Relaxed structures: Rb2KPdCl5F

In Rb2KPdCl5F, every Rb atom was replaced by Na or Cs. Each began in the structure of Rb2KPdCl5F, and the atoms and the lattice relaxed within its symmetry.

Rb2KPdCl5F (Cm), relaxed in vdW-DF2 (VASP):
{"group": "Cm", "cell": {"a": 9.542, "b": 11.384, "c": 6.82, "beta": 129.39}, "sites": [["Cl", "2a", 0.2189, 0, 0.5613], ["Cl", "2a", 0.2929, 0.5, 0.4128], ["Cl", "2a", 0.3435, 0, 0.1492], ["Cl", "4b", 0.008, 0.2622, 0.006], ["F", "2a", 0.1312, 0.5, 0.8315], ["K", "2a", 0.4511, 0.5, 0.9804], ["Pd", "2a", 0.0016, 0.5, 0.9878], ["Rb", "4b", 0.0225, 0.2702, 0.5326]]}

Rb2KPdCl5F (Cm), relaxed in r2SCAN+SOC (our DFT code):
{"group": "Cm", "cell": {"a": 9.437, "b": 11.099, "c": 6.756, "beta": 129.35}, "sites": [["Cl", "2a", 0.2298, 0, 0.5645], ["Cl", "2a", 0.2833, 0.5, 0.4117], ["Cl", "2a", 0.3392, 0, 0.1343], ["Cl", "4b", 0.0078, 0.2666, 0.0031], ["F", "2a", 0.1359, 0.5, 0.8483], ["K", "2a", 0.4526, 0.5, 0.9861], ["Pd", "2a", 0.002, 0.5, 0.9887], ["Rb", "4b", 0.0209, 0.2716, 0.5302]]}

Na2KPdCl5F (Cm), unstable to distortion according to a learned potential, relaxed in PBEsol (our DFT code):
{"group": "Cm", "cell": {"a": 8.518, "b": 10.38, "c": 5.754, "beta": 113.7}, "sites": [["Cl", "2a", 0.1651, 0, 0.6244], ["Cl", "2a", 0.2721, 0.5, 0.3589], ["Cl", "2a", 0.3474, 0, 0.2473], ["Cl", "4b", 0.475, 0.2228, 0.9544], ["F", "2a", 0.122, 0.5, 0.7677], ["K", "2a", 0.4613, 0.5, 0.0072], ["Na", "4b", 0.102, 0.3089, 0.5553], ["Pd", "2a", 0.4781, 0, 0.9751]]}

Na2KPdCl5F (Cm), unstable to distortion according to a learned potential, relaxed in r2SCAN+SOC (our DFT code):
{"group": "Cm", "cell": {"a": 8.629, "b": 10.439, "c": 5.804, "beta": 113.79}, "sites": [["Cl", "2a", 0.1634, 0, 0.6243], ["Cl", "2a", 0.2685, 0.5, 0.3598], ["Cl", "2a", 0.3493, 0, 0.2458], ["Cl", "4b", 0.474, 0.2237, 0.9472], ["F", "2a", 0.1216, 0.5, 0.7696], ["K", "2a", 0.4622, 0.5, 0.0139], ["Na", "4b", 0.1048, 0.3113, 0.56], ["Pd", "2a", 0.4774, 0, 0.9722]]}

Na2KPdCl5F (Cm), unstable to distortion according to a learned potential, relaxed in HSE06 (our DFT code):
{"group": "Cm", "cell": {"a": 8.641, "b": 10.448, "c": 5.941, "beta": 114.04}, "sites": [["Cl", "2a", 0.1603, 0, 0.6265], ["Cl", "2a", 0.2696, 0.5, 0.3556], ["Cl", "2a", 0.3532, 0, 0.2383], ["Cl", "4b", 0.4733, 0.2218, 0.9443], ["F", "2a", 0.1184, 0.5, 0.7699], ["K", "2a", 0.4658, 0.5, 0.0243], ["Na", "4b", 0.1043, 0.3138, 0.5636], ["Pd", "2a", 0.4775, 0, 0.9695]]}

Cs2KPdCl5F (Cm), relaxed in PBEsol (our DFT code) (doubtful: two programs disagree under PBEsol):
{"group": "Cm", "cell": {"a": 9.68, "b": 10.981, "c": 7.027, "beta": 131.36}, "sites": [["Cl", "2a", 0.2511, 0, 0.5573], ["Cl", "2a", 0.2636, 0.5, 0.4265], ["Cl", "2a", 0.3125, 0, 0.0746], ["Cl", "4b", 0.0119, 0.2681, 0.0062], ["Cs", "4b", 0.0135, 0.2682, 0.5212], ["F", "2a", 0.1631, 0.5, 0.9052], ["K", "2a", 0.4553, 0.5, 0.9898], ["Pd", "2a", 0.0036, 0.5, 0.9918]]}

Cs2KPdCl5F (Cm), relaxed in vdW-DF2 (VASP):
{"group": "Cm", "cell": {"a": 9.895, "b": 11.403, "c": 7.215, "beta": 131.57}, "sites": [["Cl", "2a", 0.2409, 0, 0.5506], ["Cl", "2a", 0.2738, 0.5, 0.431], ["Cl", "2a", 0.3127, 0, 0.0809], ["Cl", "4b", 0.0129, 0.2632, 0.0098], ["Cs", "4b", 0.0155, 0.2685, 0.5241], ["F", "2a", 0.159, 0.5, 0.8934], ["K", "2a", 0.4535, 0.5, 0.9859], ["Pd", "2a", 0.0031, 0.5, 0.9905]]}

Cs2KPdCl5F (Cm), relaxed in r2SCAN+SOC (our DFT code):
{"group": "Cm", "cell": {"a": 9.786, "b": 11.099, "c": 7.137, "beta": 131.61}, "sites": [["Cl", "2a", 0.256, 0, 0.5552], ["Cl", "2a", 0.2602, 0.5, 0.4303], ["Cl", "2a", 0.3056, 0, 0.0611], ["Cl", "4b", 0.0122, 0.2675, 0.0058], ["Cs", "4b", 0.0134, 0.2668, 0.5193], ["F", "2a", 0.1683, 0.5, 0.9199], ["K", "2a", 0.4548, 0.5, 0.9909], ["Pd", "2a", 0.0037, 0.5, 0.9925]]}

Cs2KPdCl5F (Cm), relaxed in HSE06 (our DFT code):
{"group": "Cm", "cell": {"a": 9.847, "b": 11.218, "c": 7.165, "beta": 131.39}, "sites": [["Cl", "2a", 0.2567, 0, 0.5627], ["Cl", "2a", 0.26, 0.5, 0.4231], ["Cl", "2a", 0.3154, 0, 0.0709], ["Cl", "4b", 0.0102, 0.2688, 0.0037], ["Cs", "4b", 0.011, 0.2669, 0.5181], ["F", "2a", 0.1648, 0.5, 0.9153], ["K", "2a", 0.4552, 0.5, 0.9916], ["Pd", "2a", 0.0053, 0.5, 0.9928]]}

Cs2KPdCl5F (Cm), held on the lattice of Rb2KPdCl5F, relaxed in r2SCAN (our DFT code):
{"group": "Cm", "cell": {"a": 9.437, "b": 11.096, "c": 6.756, "beta": 129.36}, "sites": [["Cl", "2a", 0.2442, 0, 0.5545], ["Cl", "2a", 0.2692, 0.5, 0.4234], ["Cl", "2a", 0.3143, 0, 0.0934], ["Cl", "4b", 0.0121, 0.2674, 0.0103], ["Cs", "4b", 0.0202, 0.2685, 0.5253], ["F", "2a", 0.1528, 0.5, 0.8793], ["K", "2a", 0.4542, 0.5, 0.9892], ["Pd", "2a", 0.0009, 0.5, 0.9888]]}

Cs2KPdCl5F (Cm), held on the lattice of Rb2KPdCl5F, relaxed in PBEsol (our DFT code):
{"group": "Cm", "cell": {"a": 9.343, "b": 11.007, "c": 6.669, "beta": 129.05}, "sites": [["Cl", "2a", 0.2411, 0, 0.5575], ["Cl", "2a", 0.2708, 0.5, 0.4191], ["Cl", "2a", 0.3202, 0, 0.1053], ["Cl", "4b", 0.0108, 0.2681, 0.0098], ["Cs", "4b", 0.0203, 0.2686, 0.5261], ["F", "2a", 0.1498, 0.5, 0.8694], ["K", "2a", 0.455, 0.5, 0.9882], ["Pd", "2a", 0.0009, 0.5, 0.9887]]}

Cs2KPdCl5F (Cm), held on the lattice of Rb2KPdCl5F, relaxed in r2SCAN+SOC (our DFT code):
{"group": "Cm", "cell": {"a": 9.436, "b": 11.1, "c": 6.756, "beta": 129.34}, "sites": [["Cl", "2a", 0.2442, 0, 0.5545], ["Cl", "2a", 0.2692, 0.5, 0.4235], ["Cl", "2a", 0.3143, 0, 0.0935], ["Cl", "4b", 0.0121, 0.2673, 0.0103], ["Cs", "4b", 0.0201, 0.2685, 0.5252], ["F", "2a", 0.1528, 0.5, 0.8793], ["K", "2a", 0.4542, 0.5, 0.9892], ["Pd", "2a", 0.0009, 0.5, 0.9889]]}

Cs2KPdCl5F (Cm), held on the lattice of Rb2KPdCl5F, relaxed in HSE06 (our DFT code):
{"group": "Cm", "cell": {"a": 9.532, "b": 11.178, "c": 6.825, "beta": 129.54}, "sites": [["Cl", "2a", 0.2467, 0, 0.5604], ["Cl", "2a", 0.2667, 0.5, 0.4193], ["Cl", "2a", 0.3201, 0, 0.0952], ["Cl", "4b", 0.0099, 0.2686, 0.0075], ["Cs", "4b", 0.0177, 0.2682, 0.5232], ["F", "2a", 0.1535, 0.5, 0.8844], ["K", "2a", 0.4553, 0.5, 0.9896], ["Pd", "2a", 0.0025, 0.5, 0.9898]]}
